Crystal record: BaAl2SnO6 (P4/mmm)

BaAl2SnO6 was modelled from BaAl2ZrO6 (P4/mmm; itself made from LaAlO3 by substitution) by replacing Zr by Sn.

PBE: plane-wave DFT (VASP), gave the structure
MACE-MPA-0: machine-learned potential, relaxed for itself
r2SCAN: meta-GGA DFT (VASP), at the PBE geometry

Computing times, on virtual CPUs of a shared server
Method | k-points | One run
PBE (VASP) | 8×8×4 | 4 min on 1 CPU
r2SCAN (VASP) | 8×8×4 | 8.3 min on 2 CPUs
MACE-MPA-0 | n/a | under 1 s on 1 CPU
One run is the wall time to compute the 10-atom cell from scratch, at fixed geometry with those k-points, plus any analysis of its bands, orbitals and charges, which differs between methods.

A machine-learned potential finds that this structure, once disturbed, distorts and gains at least 148 meV per atom. The density of states is a broadened average over interpolated bands, and can be 20% or more from the value at the Fermi level itself.

The crystal is tetragonal (P4/mmm). Its primitive cell in POSCAR format:
BaAl2SnO6
1.0
3.8553 0 0
0 3.8553 0
0 0 7.4874
O Al Sn Ba
6 2 1 1
Direct
0.5 0 0.7809
0 0.5 0.7809
0 0 0
0.5 0 0.2191
0 0.5 0.2191
0 0 0.5
0 0 0.7589
0 0 0.2411
0.5 0.5 0
0.5 0.5 0.5

Property | PBE | MACE-MPA-0 | r2SCAN
Formation energy (eV/atom) | −2.202 | −2.367 | n/a
Volume per atom (Å³) | 11.13 | 11.34 | n/a
Bulk modulus (GPa) | n/a | 164 | n/a
Density of states at E_F (states/eV per atom) | 0.25 | n/a | 0.16

It has no band gap in PBE, and the states at the Fermi level are mainly O p.

At 0 K, MACE-MPA-0 finds it unstable, with imaginary vibration at the zone centre (down to 166i cm⁻¹).